Relaxed structures: GeSi2

One point defect at a time was put into GeSi2: Si vacancy (site 2 of 8); Si vacancy (site 8 of 8); Li interstitial. The perfect cell has 36 atoms. Its lattice was held, and the atoms relaxed.

GeSi2 (Cm), relaxed in PBE (GPAW):
{"group": "Cm", "cell": {"a": 10.921, "b": 3.929, "c": 13.006, "beta": 90.16}, "sites": [["Ge", "2a", 0.0273, 0, 0.5939], ["Ge", "2a", 0.0702, 0.5, 0.1534], ["Ge", "2a", 0.0712, 0.5, 0.3443], ["Ge", "2a", 0.2472, 0, 0.5564], ["Si", "2a", 0.0277, 0, 0.9086], ["Si", "2a", 0.2415, 0, 0.9436], ["Si", "2a", 0.2574, 0.5, 0.0491], ["Si", "2a", 0.2602, 0.5, 0.4459], ["Si", "2a", 0.4283, 0, 0.8451], ["Si", "2a", 0.4301, 0, 0.6632], ["Si", "2a", 0.4689, 0.5, 0.0853], ["Si", "2a", 0.4699, 0.5, 0.4111]]}

A neutral Si vacancy (site 2 of 8) in GeSi2 (Cm), 36-atom cell, spin-polarized, relaxed in PBE (GPAW):
35
Lattice="5.4604 -5.8942 -0.0076 -5.4604 -5.8942 0.0076 0.018 0 -13.0058" pbc="T T T"
Si -2.845 -7.785 -12.476
Si -2.845 -4.003 -12.476
Si 2.78 -5.894 -12.228
Si -0.46 -7.797 -11.897
Si -0.46 -3.991 -11.897
Si 5.093 -5.894 -11.686
Si 0.688 -9.76 -11.01
Si 0.694 -5.894 -11.006
Si 0.688 -2.028 -11.01
Si 0.784 -9.802 -8.64
Si 0.762 -5.894 -8.625
Si 0.784 -1.986 -8.64
Ge 5.19 -5.894 -7.756
Ge -0.279 -7.864 -7.703
Ge -0.279 -3.925 -7.703
Ge -2.679 -7.883 -7.236
Ge 2.782 -5.894 -7.243
Ge -2.679 -3.906 -7.236
Si 2.655 -7.847 -5.774
Si -2.838 -5.894 -5.837
Si 2.655 -3.941 -5.774
Si -5.118 -5.894 -5.362
Si 0.359 -7.889 -5.33
Si 0.359 -3.899 -5.33
Ge -0.759 -5.894 -4.55
Ge -0.74 -9.851 -4.415
Ge -0.74 -1.938 -4.415
Ge -0.589 -5.894 -2.112
Ge -0.606 -9.96 -1.903
Ge -0.606 -1.828 -1.903
Si 0.341 -7.863 -1.133
Si 0.341 -3.925 -1.133
Si -4.679 -5.894 -0.74
Si 2.69 -7.808 -0.647
Si 2.69 -3.98 -0.647

A neutral Si vacancy (site 8 of 8) in GeSi2 (Cm), 36-atom cell, relaxed in PBE (GPAW):
35
Lattice="5.4604 -5.8942 -0.0076 -5.4604 -5.8942 0.0076 0.018 0 -13.0058" pbc="T T T"
Si 2.98 -5.894 -12.588
Si -2.595 -7.899 -12.214
Si -2.595 -3.889 -12.214
Si -0.242 -7.86 -11.827
Si -0.242 -3.929 -11.827
Si 0.983 -5.894 -11.064
Si 0.896 -9.736 -10.96
Si 0.896 -2.053 -10.96
Si 0.834 -5.894 -8.687
Si 0.822 -9.816 -8.634
Si 0.822 -1.972 -8.634
Ge -0.251 -7.844 -7.735
Ge 5.203 -5.894 -7.745
Ge -0.251 -3.945 -7.735
Ge 2.799 -5.894 -7.257
Ge -2.65 -7.855 -7.234
Ge -2.65 -3.934 -7.234
Si 2.659 -7.851 -5.808
Si -2.79 -5.894 -5.799
Si 2.659 -3.937 -5.808
Si -5.081 -5.894 -5.361
Si 0.365 -7.85 -5.339
Si 0.365 -3.938 -5.339
Ge -0.732 -9.838 -4.483
Ge -0.732 -1.95 -4.483
Ge -0.759 -5.894 -4.444
Ge -0.82 -9.854 -1.995
Ge -0.958 -5.894 -1.953
Ge -0.82 -1.934 -1.995
Si 0.239 -7.866 -1.139
Si 0.239 -3.923 -1.139
Si 2.558 -7.928 -0.757
Si 2.558 -3.86 -0.757
Si 5.403 -5.894 -0.686
Si -3.037 -5.894 -0.458

A neutral Li interstitial in GeSi2 (Cm), 36-atom cell, relaxed in PBE (GPAW):
37
Lattice="5.4604 -5.8942 -0.0076 -5.4604 -5.8942 0.0076 0.018 0 -13.0058" pbc="T T T"
Si -2.604 -7.813 -12.253
Si 2.859 -5.822 -12.25
Si -2.601 -3.91 -12.243
Si -0.269 -7.812 -11.776
Si 5.192 -5.848 -11.798
Si -0.268 -3.883 -11.791
Si 0.813 -9.782 -10.987
Si 0.813 -5.843 -10.987
Si 0.813 -1.919 -10.988
Si 0.791 -9.782 -8.628
Si 0.791 -5.843 -8.628
Si 0.793 -1.919 -8.627
Ge -0.274 -7.812 -7.748
Ge 5.194 -5.849 -7.735
Ge -0.267 -3.882 -7.727
Ge 2.79 -5.818 -7.252
Ge -2.677 -7.814 -7.225
Ge -2.671 -3.915 -7.244
Si 2.657 -7.813 -5.867
Si -2.817 -5.857 -5.786
Si 2.644 -3.876 -5.793
Si 0.34 -7.814 -5.363
Si -5.11 -5.835 -5.341
Si 0.35 -3.897 -5.348
Ge -0.757 -9.779 -4.461
Ge -0.757 -5.848 -4.461
Ge -0.732 -1.919 -4.48
Li 2.138 -7.749 -3.21
Ge -0.748 -9.78 -1.971
Ge -0.749 -5.846 -1.971
Ge -0.717 -1.919 -1.952
Si 0.348 -7.814 -1.07
Si -5.1 -5.834 -1.073
Si 0.36 -3.898 -1.081
Si 2.684 -7.813 -0.551
Si -2.791 -5.858 -0.607
Si 2.669 -3.875 -0.615
